Relaxed structures: PoSe3

In PoSe3, one Po atom in 16 was replaced by Ag or In. All runs used one cell of 64 atoms, in which the atoms and the lattice relaxed.

PoSe3 (Im-3m), relaxed in optPBE-vdW (VASP) (doubtful: the k-mesh, or the interpolation on it, may be too coarse):
{"group": "Im-3m", "cell": {"a": 5.99}, "sites": [["Po", "2a", 0, 0, 0], ["Se", "6b", 0, 0, 0.5]]}

PoSe3 (Im-3m), relaxed in r2SCAN+rVV10 (our DFT code) (doubtful: the k-mesh, or the interpolation on it, may be too coarse):
{"group": "Im-3m", "cell": {"a": 5.89}, "sites": [["Po", "2a", 0, 0, 0], ["Se", "6b", 0, 0, 0.5]]}

PoSe3 (Im-3m), relaxed in LDA (CP2K) (doubtful: the k-mesh, or the interpolation on it, may be too coarse):
{"group": "Im-3m", "cell": {"a": 5.842}, "sites": [["Po", "2a", 0, 0, 0], ["Se", "6b", 0, 0, 0.5]]}

Ag substituting for Po in PoSe3 (Im-3m), 1 in 16, relaxed in r2SCAN (our DFT code) (doubtful: the cells may differ in a second way, such as a distortion that only some of them made, so their differences needn't come from the stated change):
{"group": "Pm-3m", "cell": {"a": 11.846}, "sites": [["Ag", "1a", 0, 0, 0], ["Po", "1b", 0.5, 0.5, 0.5], ["Po", "3c", 0, 0.5, 0.5], ["Po", "3d", 0, 0, 0.5], ["Po", "8g", 0.2484, 0.2484, 0.2484], ["Se", "6e", 0, 0, 0.2316], ["Se", "6f", 0.2428, 0.5, 0.5], ["Se", "12h", 0, 0.242, 0.5], ["Se", "12i", 0, 0.2306, 0.2306], ["Se", "12j", 0.2341, 0.2341, 0.5]]}

Ag substituting for Po in PoSe3 (Im-3m), 1 in 16, relaxed in PBEsol (our DFT code) (doubtful: the k-mesh, or the interpolation on it, may be too coarse):
{"group": "Pm-3m", "cell": {"a": 11.683}, "sites": [["Ag", "1a", 0, 0, 0], ["Po", "1b", 0.5, 0.5, 0.5], ["Po", "3c", 0, 0.5, 0.5], ["Po", "3d", 0, 0, 0.5], ["Po", "8g", 0.2488, 0.2488, 0.2488], ["Se", "6e", 0, 0, 0.2334], ["Se", "6f", 0.2463, 0.5, 0.5], ["Se", "12h", 0, 0.2448, 0.5], ["Se", "12i", 0, 0.2359, 0.2359], ["Se", "12j", 0.2407, 0.2407, 0.5]]}

Ag substituting for Po in PoSe3 (Im-3m), 1 in 16, relaxed in optPBE-vdW (VASP) (doubtful: the k-mesh, or the interpolation on it, may be too coarse):
{"group": "Pm-3m", "cell": {"a": 11.967}, "sites": [["Ag", "1a", 0, 0, 0], ["Po", "1b", 0.5, 0.5, 0.5], ["Po", "3c", 0, 0.5, 0.5], ["Po", "3d", 0, 0, 0.5], ["Po", "8g", 0.2484, 0.2484, 0.2484], ["Se", "6e", 0, 0, 0.2339], ["Se", "6f", 0.245, 0.5, 0.5], ["Se", "12h", 0, 0.2442, 0.5], ["Se", "12i", 0, 0.234, 0.234], ["Se", "12j", 0.2387, 0.2387, 0.5]]}

Ag substituting for Po in PoSe3 (Im-3m), 1 in 16, relaxed in r2SCAN+rVV10 (our DFT code) (doubtful: the cells may differ in a second way, such as a distortion that only some of them made, so their differences needn't come from the stated change):
{"group": "Pm-3m", "cell": {"a": 11.775}, "sites": [["Ag", "1a", 0, 0, 0], ["Po", "1b", 0.5, 0.5, 0.5], ["Po", "3c", 0, 0.5, 0.5], ["Po", "3d", 0, 0, 0.5], ["Po", "8g", 0.2485, 0.2485, 0.2485], ["Se", "6e", 0, 0, 0.2326], ["Se", "6f", 0.2436, 0.5, 0.5], ["Se", "12h", 0, 0.243, 0.5], ["Se", "12i", 0, 0.2324, 0.2324], ["Se", "12j", 0.236, 0.236, 0.5]]}

In substituting for Po in PoSe3 (Im-3m), 1 in 16, relaxed in r2SCAN (our DFT code) (doubtful: the cells may differ in a second way, such as a distortion that only some of them made, so their differences needn't come from the stated change):
{"group": "Pm-3m", "cell": {"a": 11.861}, "sites": [["In", "1a", 0, 0, 0], ["Po", "1b", 0.5, 0.5, 0.5], ["Po", "3c", 0, 0.5, 0.5], ["Po", "3d", 0, 0, 0.5], ["Po", "8g", 0.2492, 0.2492, 0.2492], ["Se", "6e", 0, 0, 0.2357], ["Se", "6f", 0.2428, 0.5, 0.5], ["Se", "12h", 0, 0.2422, 0.5], ["Se", "12i", 0, 0.2324, 0.2324], ["Se", "12j", 0.2352, 0.2352, 0.5]]}

In substituting for Po in PoSe3 (Im-3m), 1 in 16, relaxed in PBEsol (our DFT code) (doubtful: the k-mesh, or the interpolation on it, may be too coarse):
{"group": "Pm-3m", "cell": {"a": 11.698}, "sites": [["In", "1a", 0, 0, 0], ["Po", "1b", 0.5, 0.5, 0.5], ["Po", "3c", 0, 0.5, 0.5], ["Po", "3d", 0, 0, 0.5], ["Po", "8g", 0.2494, 0.2494, 0.2494], ["Se", "6e", 0, 0, 0.2405], ["Se", "6f", 0.2472, 0.5, 0.5], ["Se", "12h", 0, 0.2459, 0.5], ["Se", "12i", 0, 0.2394, 0.2394], ["Se", "12j", 0.2431, 0.2431, 0.5]]}

In substituting for Po in PoSe3 (Im-3m), 1 in 16, relaxed in optPBE-vdW (VASP) (doubtful: the k-mesh, or the interpolation on it, may be too coarse):
{"group": "Pm-3m", "cell": {"a": 11.981}, "sites": [["In", "1a", 0, 0, 0], ["Po", "1b", 0.5, 0.5, 0.5], ["Po", "3c", 0, 0.5, 0.5], ["Po", "3d", 0, 0, 0.5], ["Po", "8g", 0.2491, 0.2491, 0.2491], ["Se", "6e", 0, 0, 0.2403], ["Se", "6f", 0.2456, 0.5, 0.5], ["Se", "12h", 0, 0.2447, 0.5], ["Se", "12i", 0, 0.2372, 0.2372], ["Se", "12j", 0.2405, 0.2405, 0.5]]}

In substituting for Po in PoSe3 (Im-3m), 1 in 16, relaxed in r2SCAN+rVV10 (our DFT code) (doubtful: the cells may differ in a second way, such as a distortion that only some of them made, so their differences needn't come from the stated change):
{"group": "Pm-3m", "cell": {"a": 11.788}, "sites": [["In", "1a", 0, 0, 0], ["Po", "1b", 0.5, 0.5, 0.5], ["Po", "3c", 0, 0.5, 0.5], ["Po", "3d", 0, 0, 0.5], ["Po", "8g", 0.2495, 0.2495, 0.2495], ["Se", "6e", 0, 0, 0.2368], ["Se", "6f", 0.2447, 0.5, 0.5], ["Se", "12h", 0, 0.2436, 0.5], ["Se", "12i", 0, 0.2344, 0.2344], ["Se", "12j", 0.2379, 0.2379, 0.5]]}

In substituting for Po in PoSe3 (Im-3m), 1 in 16, relaxed in LDA (CP2K) (doubtful: the k-mesh, or the interpolation on it, may be too coarse):
{"group": "Pm-3m", "cell": {"a": 11.664}, "sites": [["In", "1a", 0, 0, 0], ["Po", "1b", 0.5, 0.5, 0.5], ["Po", "3c", 0, 0.5, 0.5], ["Po", "3d", 0, 0, 0.5], ["Po", "8g", 0.2494, 0.2494, 0.2494], ["Se", "6e", 0, 0, 0.2404], ["Se", "6f", 0.2481, 0.5, 0.5], ["Se", "12h", 0, 0.2466, 0.5], ["Se", "12i", 0, 0.2405, 0.2405], ["Se", "12j", 0.2447, 0.2447, 0.5]]}
